Computed properties of LiPt5 (P6/mmm)

LiPt5 was modelled from LaPt5 (P6/mmm) by replacing La by Li.

Method
Structure relaxed by PBEsol in a DFT program. Relaxed separately: the machine-learned potential PET-OMAD-S.

Computing times, on virtual CPUs of a shared Intel Xeon (Granite Rapids) server
Method | k-points | One run
PBEsol | 8×8×9 | 10 s on 1 CPU
r2SCAN | 8×8×9 | 22 s on 1 CPU
PET-OMAD-S | n/a | under 1 s on 1 CPU
One run is the wall time to compute the 6-atom cell from scratch, at fixed geometry with those k-points, plus any analysis of its bands, orbitals and charges, which differs between methods.

A machine-learned potential finds that this structure, once disturbed, distorts and gains at least 6 meV per atom. The plasma energy is the unscreened one, from the bands' slopes on the Fermi surface, which was sampled on a fine grid of its own, and not on the k-mesh. It is not the plasmon's energy, which is shifted by transitions between bands. Among metals that have been measured, Drude fits to optical data mostly come within 10% of such values for simple and noble metals. They are up to about 40% lower for transition metals and their compounds, and lower still for strongly correlated ones. The mean over directions is a root mean square. Spin-orbit coupling can matter with Pt: in tests on metals with 5d elements, it lowered the plasma energy by 5% typically and 17% at most. The product ρλ of resistivity and mean free path follows from the Fermi surface alone, which was sampled on a fine grid of its own, and not on the k-mesh. It assumes one mean free path λ for all electrons, and gives neither ρ nor λ by itself. The smaller it is, the less resistivity a thin film's or wire's surfaces add. As a guide to real films it is rough: among metals that have been measured, fits to resistivity against thickness match it for some, and are larger for most, at times tenfold. The mean over directions is a harmonic one. Spin-orbit coupling can matter with Pt: in tests on W and Pt, it raised ρλ by 10 to 25%.

Structure
data_LiPt5
_symmetry_space_group_name_H-M 'P6/mmm'
_symmetry_Int_Tables_number 191
_cell_length_a 5.229
_cell_length_b 5.229
_cell_length_c 4.371
_cell_angle_alpha 90
_cell_angle_beta 90
_cell_angle_gamma 120
loop_
_atom_site_label
_atom_site_fract_x
_atom_site_fract_y
_atom_site_fract_z
Li1 0 0 0
Pt1 0.3333 0.6667 0
Pt2 0 0.5 0.5

Properties
Property | Method and value
Formation energy (eV/atom) | PBEsol gives −0.058, PET-OMAD-S gives −0.073
Volume per atom (Å³) | PBEsol gives 17.25, PET-OMAD-S gives 17.15
Drude plasma energy (mean over directions), in eV | PBEsol gives 5.08
Resistivity times mean free path, ρλ (mean over directions), in 10⁻¹⁶ Ω m² | PBEsol gives 10.3

It has no band gap in PBEsol, and the states at the Fermi level are mainly Pt d.

Stability
At 0 K, PBEsol finds it unstable, with imaginary vibration at the zone centre (down to 75i cm⁻¹).